Relaxed structures: LiZn

One point defect at a time was put into LiZn: Li vacancy; Zn vacancy. The perfect cell has 32 atoms. Its lattice was held, and the atoms relaxed.

LiZn (P4/mmm), relaxed in PBEsol (VASP):
{"group": "P4/mmm", "cell": {"a": 3.029, "c": 3.032}, "sites": [["Li", "1a", 0, 0, 0], ["Zn", "1d", 0.5, 0.5, 0.5]]}

A neutral Li vacancy in LiZn (P4/mmm), 32-atom cell, relaxed in PBEsol (VASP):
{"group": "I4/mmm", "cell": {"a": 8.567, "c": 12.129}, "sites": [["Li", "2b", 0, 0, 0.5], ["Li", "4c", 0, 0.5, 0], ["Li", "4d", 0, 0.5, 0.25], ["Li", "4e", 0, 0, 0.255], ["Li", "8f", 0.25, 0.25, 0.25], ["Li", "8h", 0.2451, 0.2451, 0.5], ["Zn", "16n", 0, 0.2291, 0.1146], ["Zn", "16n", 0, 0.2457, 0.3772]]}

A neutral Zn vacancy in LiZn (P4/mmm), 32-atom cell, relaxed in PBEsol (VASP):
{"group": "I4/mmm", "cell": {"a": 8.567, "c": 12.129}, "sites": [["Li", "16n", 0, 0.2374, 0.1187], ["Li", "16n", 0, 0.2566, 0.3717], ["Zn", "2b", 0, 0, 0.5], ["Zn", "4c", 0, 0.5, 0], ["Zn", "4d", 0, 0.5, 0.25], ["Zn", "4e", 0, 0, 0.266], ["Zn", "8f", 0.25, 0.25, 0.25], ["Zn", "8h", 0.234, 0.234, 0.5]]}
